Relaxed structures: Sn7Ge2Si5

In Sn7Ge2Si5, one Ge atom in 6 (next to 1 Si and 3 Sn) was replaced by Al or As. All runs used one cell of 42 atoms, in which the atoms and the lattice relaxed.

Sn7Ge2Si5 (R3m), relaxed in HSE06:
{"group": "R3m", "cell": {"a": 4.264, "c": 73.475}, "sites": [["Ge", "3a", 0, 0, 0.2116], ["Ge", "3a", 0, 0, 0.6085], ["Si", "3a", 0, 0, 0.0756], ["Si", "3a", 0, 0, 0.4652], ["Si", "3a", 0, 0, 0.4971], ["Si", "3a", 0, 0, 0.6412], ["Si", "3a", 0, 0, 0.7512], ["Sn", "3a", 0, 0, 0.0403], ["Sn", "3a", 0, 0, 0.1755], ["Sn", "3a", 0, 0, 0.3195], ["Sn", "3a", 0, 0, 0.3578], ["Sn", "3a", 0, 0, 0.7867], ["Sn", "3a", 0, 0, 0.8907], ["Sn", "3a", 0, 0, 0.9293]]}

Al substituting for Ge (next to 1 Si and 3 Sn) in Sn7Ge2Si5 (R3m), 1 in 6, relaxed in r2SCAN:
42
Lattice="0.0001 -7.3787 0.0001 -6.3903 3.6895 -0.0003 2.1293 -1.2293 -24.6498" pbc="T T T"
Sn 0 -7.372 -23.611
Sn -2.136 -3.692 -23.611
Sn -4.255 -0.003 -23.611
Si 0 -2.459 -22.797
Si -4.26 -2.459 -22.711
Si -2.13 1.23 -22.711
Al -0.001 -2.459 -20.373
Ge -4.261 -2.459 -20.302
Ge -2.131 1.23 -20.302
Sn -0.001 -4.908 -19.393
Sn -2.122 -1.235 -19.394
Sn -4.27 2.455 -19.393
Sn -4.242 -4.908 -16.564
Sn -0.001 -4.94 -16.564
Sn -2.149 -1.219 -16.565
Ge -2.117 -3.681 -15.629
Ge -4.274 0.008 -15.629
Ge -0.001 -0.016 -15.629
Sn -2.126 -3.686 -12.984
Sn -4.264 0.003 -12.984
Sn -0.001 -0.005 -12.984
Si -4.261 -2.46 -12.115
Si 0 -2.46 -12.102
Si -2.131 1.231 -12.115
Si -2.13 -6.148 -9.767
Si -4.261 -2.46 -9.767
Si 0 -2.46 -9.757
Sn -4.259 -4.918 -8.89
Sn 0 -4.921 -8.89
Sn -2.132 -1.229 -8.896
Si -4.259 -4.919 -6.273
Si 0 -4.92 -6.273
Si -2.131 -1.229 -6.281
Si -2.13 -3.685 -5.617
Si -4.257 -0.002 -5.617
Si -0.004 -0.002 -5.617
Sn -2.13 -3.676 -3.018
Sn -4.25 -0.006 -3.017
Sn -0.011 -0.006 -3.018
Sn -2.13 -6.131 -1.789
Sn -4.275 -2.468 -1.789
Sn 0.015 -2.468 -1.789

Al substituting for Ge (next to 1 Si and 3 Sn) in Sn7Ge2Si5 (R3m), 1 in 6, relaxed in PBEsol:
42
Lattice="0.0004 -7.3519 0 -6.3675 3.6763 -0.0001 2.1223 -1.2253 -24.5788" pbc="T T T"
Sn 0 -7.343 -23.545
Sn -2.13 -3.68 -23.545
Sn -4.237 -0.004 -23.543
Si 0 -2.451 -22.739
Si -4.245 -2.451 -22.646
Si -2.122 1.226 -22.646
Al 0 -2.451 -20.319
Ge -4.245 -2.451 -20.239
Ge -2.122 1.226 -20.239
Sn 0.001 -4.888 -19.335
Sn -2.111 -1.232 -19.336
Sn -4.256 2.444 -19.335
Sn -4.225 -4.889 -16.519
Sn 0 -4.924 -16.519
Sn -2.143 -1.213 -16.52
Ge -2.107 -3.666 -15.581
Ge -4.261 0.009 -15.58
Ge -0.001 -0.018 -15.581
Sn -2.119 -3.672 -12.941
Sn -4.25 0.003 -12.941
Sn -0.001 -0.005 -12.941
Si -2.123 -6.125 -12.077
Si -4.246 -2.45 -12.077
Si 0 -2.451 -12.062
Si -2.123 -6.125 -9.733
Si -4.246 -2.451 -9.733
Si 0 -2.451 -9.722
Sn -4.243 -4.9 -8.859
Sn 0 -4.903 -8.859
Sn -2.125 -1.224 -8.866
Si -2.124 -1.225 -6.26
Si -4.244 -4.9 -6.25
Si 0 -4.902 -6.25
Si -2.122 -3.671 -5.613
Si -4.242 -0.002 -5.613
Si -0.004 -0.003 -5.613
Sn -2.121 -3.659 -3.021
Sn -4.23 -0.008 -3.022
Sn -0.013 -0.01 -3.021
Sn -2.121 -6.106 -1.784
Sn -4.262 -2.462 -1.784
Sn 0.02 -2.462 -1.782

Al substituting for Ge (next to 1 Si and 3 Sn) in Sn7Ge2Si5 (R3m), 1 in 6, relaxed in HSE06:
42
Lattice="0.0001 -7.3694 0.0001 -6.3823 3.6848 -0.0002 2.1269 -1.228 -24.6283" pbc="T T T"
Sn 0 -7.364 -23.594
Sn -2.132 -3.687 -23.594
Sn -4.251 -0.002 -23.594
Si 0 -2.456 -22.781
Si -4.255 -2.456 -22.7
Si -2.128 1.229 -22.7
Al -0.001 -2.456 -20.357
Ge -4.256 -2.456 -20.286
Ge -2.128 1.229 -20.286
Sn 0 -4.902 -19.371
Sn -2.119 -1.233 -19.372
Sn -4.264 2.452 -19.371
Sn -4.237 -4.902 -16.549
Sn 0 -4.934 -16.549
Sn -2.146 -1.218 -16.549
Ge -2.114 -3.677 -15.613
Ge -4.268 0.008 -15.613
Ge -0.001 -0.015 -15.613
Sn -2.124 -3.682 -12.968
Sn -4.259 0.002 -12.968
Sn -0.001 -0.004 -12.968
Si -4.256 -2.457 -12.103
Si 0 -2.457 -12.091
Si -2.128 1.229 -12.103
Si -4.256 -2.457 -9.755
Si -2.128 1.229 -9.755
Si 0 -2.457 -9.746
Sn -4.254 -4.912 -8.883
Sn 0 -4.914 -8.883
Sn -2.129 -1.227 -8.888
Si -4.254 -4.912 -6.269
Si 0 -4.914 -6.269
Si -2.128 -1.228 -6.277
Si -2.127 -3.681 -5.612
Si -4.252 -0.002 -5.612
Si -0.003 -0.002 -5.612
Sn -2.127 -3.672 -3.017
Sn -4.244 -0.006 -3.017
Sn -0.011 -0.007 -3.017
Sn -2.127 -6.124 -1.788
Sn -4.27 -2.465 -1.788
Sn 0.015 -2.465 -1.788

As substituting for Ge (next to 1 Si and 3 Sn) in Sn7Ge2Si5 (R3m), 1 in 6, relaxed in r2SCAN:
42
Lattice="-0.0002 -7.4082 0 -6.4154 3.7039 0.0001 2.1387 -1.2348 -24.5527" pbc="T T T"
Sn -2.139 -3.704 -23.558
Sn -4.277 0 -23.558
Sn -0.001 0 -23.558
Si -4.278 -2.469 -22.708
Si -0.001 -2.469 -22.689
Si -2.139 1.235 -22.708
Ge -4.278 -2.469 -20.314
As 0 -2.469 -20.269
Ge -2.139 1.235 -20.314
Sn -0.001 -4.992 -19.313
Sn -4.231 -4.912 -19.313
Sn -2.186 -1.207 -19.313
Sn 0 -4.925 -16.468
Sn -2.127 -1.242 -16.468
Sn -4.289 2.463 -16.468
Ge -0.001 -7.399 -15.563
Ge -2.147 -3.709 -15.563
Ge -4.269 -0.005 -15.563
Sn -2.138 -3.704 -12.902
Sn -4.277 0 -12.902
Sn 0 0 -12.902
Si -4.277 -2.47 -12.049
Si 0 -2.469 -12.049
Si -2.138 1.234 -12.049
Si -4.276 -2.47 -9.701
Si 0 -2.47 -9.7
Si -2.138 1.234 -9.701
Sn 0 -4.939 -8.836
Sn -2.138 -1.235 -8.834
Sn -4.276 2.469 -8.836
Si 0 -4.939 -6.218
Si -2.138 -1.235 -6.216
Si -4.277 2.469 -6.218
Si 0.002 -7.408 -5.583
Si -2.138 -3.706 -5.583
Si -4.278 0.001 -5.584
Sn 0.004 -7.407 -2.986
Sn -2.138 -3.708 -2.986
Sn -4.279 0.001 -2.986
Sn -4.271 -2.467 -1.83
Sn -0.004 -2.467 -1.829
Sn -2.138 1.228 -1.83

As substituting for Ge (next to 1 Si and 3 Sn) in Sn7Ge2Si5 (R3m), 1 in 6, relaxed in PBEsol:
42
Lattice="-0.0001 -7.3764 -0.0002 -6.3879 3.6881 0.0005 2.1307 -1.2301 -24.4969" pbc="T T T"
Sn -2.129 -3.687 -23.503
Sn -4.26 0.001 -23.503
Sn 0 -0.001 -23.503
Si -4.259 -2.459 -22.659
Si -2.13 1.23 -22.659
Si 0 -2.459 -22.634
Ge -4.258 -2.459 -20.267
Ge -2.129 1.229 -20.267
As 0.001 -2.459 -20.217
Sn 0.001 -4.97 -19.26
Sn -4.213 -4.892 -19.26
Sn -2.174 -1.204 -19.26
Sn 0 -4.902 -16.428
Sn -2.115 -1.238 -16.428
Sn -4.272 2.45 -16.428
Ge 0 -7.365 -15.52
Ge -2.139 -3.694 -15.52
Ge -4.248 -0.006 -15.519
Sn -2.129 -3.689 -12.865
Sn -4.258 0 -12.865
Sn 0.001 0 -12.865
Si -4.258 -2.459 -12.016
Si 0 -2.459 -12.017
Si -2.129 1.229 -12.016
Si -4.258 -2.459 -9.673
Si 0 -2.459 -9.673
Si -2.128 1.229 -9.673
Sn 0.001 -4.918 -8.813
Sn -2.129 -1.23 -8.811
Sn -4.258 2.458 -8.813
Si 0 -4.917 -6.203
Si -2.128 -1.23 -6.2
Si -4.259 2.458 -6.203
Si 0.002 -7.376 -5.595
Si -2.129 -3.69 -5.595
Si -4.26 0 -5.595
Sn 0.007 -7.376 -3.004
Sn -2.127 -3.694 -3.004
Sn -4.261 0.001 -3.004
Sn -4.25 -2.456 -1.821
Sn -0.004 -2.456 -1.82
Sn -2.127 1.22 -1.821

As substituting for Ge (next to 1 Si and 3 Sn) in Sn7Ge2Si5 (R3m), 1 in 6, relaxed in HSE06:
42
Lattice="-0.0002 -7.3999 0.0001 -6.4082 3.6998 -0.0002 2.1355 -1.233 -24.5151" pbc="T T T"
Sn -2.137 -3.699 -23.524
Sn -4.273 0.001 -23.523
Sn -0.001 0 -23.524
Si -4.273 -2.466 -22.68
Si -0.001 -2.466 -22.656
Si -2.137 1.234 -22.68
Ge -4.273 -2.466 -20.283
Ge -2.137 1.234 -20.283
As -0.001 -2.466 -20.234
Sn -0.001 -4.985 -19.285
Sn -4.228 -4.907 -19.285
Sn -2.182 -1.207 -19.286
Sn 0 -4.919 -16.448
Sn -2.124 -1.24 -16.448
Sn -4.285 2.46 -16.448
Ge -0.001 -7.39 -15.541
Ge -2.145 -3.705 -15.541
Ge -4.264 -0.005 -15.541
Sn -2.136 -3.7 -12.881
Sn -4.273 0 -12.881
Sn 0 0 -12.881
Si -4.272 -2.467 -12.032
Si 0 -2.466 -12.031
Si -2.136 1.233 -12.032
Si -4.272 -2.467 -9.684
Si 0 -2.467 -9.682
Si -2.136 1.233 -9.684
Sn 0 -4.934 -8.823
Sn -2.136 -1.233 -8.821
Sn -4.272 2.467 -8.823
Si 0 -4.933 -6.209
Si -2.136 -1.234 -6.207
Si -4.272 2.466 -6.209
Si 0.001 -7.399 -5.569
Si -2.136 -3.702 -5.569
Si -4.274 0.001 -5.57
Sn 0.003 -7.398 -2.975
Sn -2.136 -3.703 -2.975
Sn -4.275 0.002 -2.976
Sn -4.267 -2.464 -1.827
Sn -0.005 -2.464 -1.827
Sn -2.136 1.227 -1.827
